Relaxed structures: Sc2RuCo

Films of Sc2RuCo with (110) faces were cut to different thicknesses. Each has the bulk's composition, and bare surfaces. The in-plane lattice was held at the bulk's, and all atoms relaxed.

The (110) surface of Sc2RuCo (Fm-3m), 4.4 Å film, spin-polarized, relaxed in r2SCAN:
8
Lattice="4.4537 0 0 0 6.2985 0 0 0 15.2075" pbc="T T F"
Sc 0 1.593 6.323
Sc 0 4.705 6.323
Ru 2.227 0 6.841
Co 2.227 3.149 6.834
Co 0 0 8.373
Ru 0 3.149 8.366
Sc 2.227 1.556 8.884
Sc 2.227 4.743 8.884

The (110) surface of Sc2RuCo (Fm-3m), 4.4 Å film, spin-polarized, relaxed in PBEsol:
8
Lattice="4.415 0 0 0 6.2437 0 0 0 15.2075" pbc="T T F"
Sc 0 1.571 6.359
Sc 0 4.673 6.359
Ru 2.207 0 6.823
Co 2.207 3.122 6.885
Co 0 0 8.323
Ru 0 3.122 8.384
Sc 2.207 1.551 8.849
Sc 2.207 4.693 8.849

The (110) surface of Sc2RuCo (Fm-3m), 6.6 Å film, relaxed in r2SCAN:
12
Lattice="4.4537 0 0 0 6.2985 0 0 0 17.415" pbc="T T F"
Sc 0 1.577 6.476
Sc 0 4.721 6.476
Ru 2.227 0 6.561
Co 2.227 3.149 6.658
Co 0 0 8.707
Sc 2.227 1.564 8.707
Ru 0 3.149 8.707
Sc 2.227 4.734 8.707
Co 2.227 3.149 10.757
Ru 2.227 0 10.854
Sc 0 1.577 10.939
Sc 0 4.721 10.939

The (110) surface of Sc2RuCo (Fm-3m), 6.6 Å film, relaxed in PBEsol:
12
Lattice="4.415 0 0 0 6.2437 0 0 0 17.415" pbc="T T F"
Sc 0 1.562 6.484
Sc 0 4.682 6.484
Ru 2.207 0 6.583
Co 2.207 3.122 6.69
Co 0 0 8.707
Sc 2.207 1.547 8.707
Ru 0 3.122 8.707
Sc 2.207 4.696 8.707
Co 2.207 3.122 10.725
Ru 2.207 0 10.832
Sc 0 1.562 10.931
Sc 0 4.682 10.931

The (110) surface of Sc2RuCo (Fm-3m), 8.8 Å film, relaxed in r2SCAN:
16
Lattice="4.4537 0 0 0 6.2985 0 0 0 19.6225" pbc="T T F"
Sc 0 1.58 6.475
Sc 0 4.719 6.475
Ru 2.227 0 6.572
Co 2.227 3.149 6.667
Co 0 0 8.662
Sc 2.227 1.567 8.708
Ru 0 3.149 8.655
Sc 2.227 4.731 8.708
Sc 0 1.582 10.915
Sc 0 4.717 10.915
Ru 2.227 0 10.968
Co 2.227 3.149 10.961
Co 0 0 12.955
Sc 2.227 1.569 13.147
Ru 0 3.149 13.05
Sc 2.227 4.729 13.147

The (110) surface of Sc2RuCo (Fm-3m), 8.8 Å film, relaxed in PBEsol:
16
Lattice="4.415 0 0 0 6.2437 0 0 0 19.6225" pbc="T T F"
Sc 0 1.559 6.494
Sc 0 4.684 6.494
Ru 2.207 0 6.606
Co 2.207 3.122 6.73
Ru 0 3.122 8.649
Co 0 0 8.653
Sc 2.207 1.55 8.721
Sc 2.207 4.693 8.721
Sc 0 1.572 10.901
Sc 0 4.672 10.901
Ru 2.207 0 10.974
Co 2.207 3.122 10.969
Co 0 0 12.893
Ru 0 3.122 13.017
Sc 2.207 1.562 13.128
Sc 2.207 4.681 13.128

The (110) surface of Sc2RuCo (Fm-3m), 11.0 Å film, relaxed in r2SCAN:
20
Lattice="4.4537 0 0 0 6.2985 0 0 0 21.83" pbc="T T F"
Sc 0 1.575 6.475
Sc 0 4.724 6.475
Ru 2.227 0 6.565
Co 2.227 3.149 6.656
Co 0 0 8.667
Sc 2.227 1.571 8.7
Ru 0 3.149 8.659
Sc 2.227 4.728 8.7
Ru 2.227 0 10.915
Sc 0 1.579 10.915
Co 2.227 3.149 10.915
Sc 0 4.72 10.915
Sc 2.227 1.571 13.13
Sc 2.227 4.728 13.13
Co 0 0 13.163
Ru 0 3.149 13.171
Co 2.227 3.149 15.174
Ru 2.227 0 15.265
Sc 0 1.575 15.355
Sc 0 4.724 15.355

The (110) surface of Sc2RuCo (Fm-3m), 11.0 Å film, relaxed in PBEsol:
20
Lattice="4.415 0 0 0 6.2437 0 0 0 21.83" pbc="T T F"
Sc 0 1.558 6.501
Sc 0 4.686 6.501
Ru 2.207 0 6.61
Co 2.207 3.122 6.711
Co 0 0 8.672
Sc 2.207 1.556 8.72
Ru 0 3.122 8.67
Sc 2.207 4.688 8.72
Ru 2.207 0 10.915
Sc 0 1.565 10.915
Co 2.207 3.122 10.915
Sc 0 4.679 10.915
Sc 2.207 1.556 13.11
Sc 2.207 4.688 13.11
Co 0 0 13.158
Ru 0 3.122 13.16
Co 2.207 3.122 15.118
Ru 2.207 0 15.22
Sc 0 1.558 15.329
Sc 0 4.686 15.329
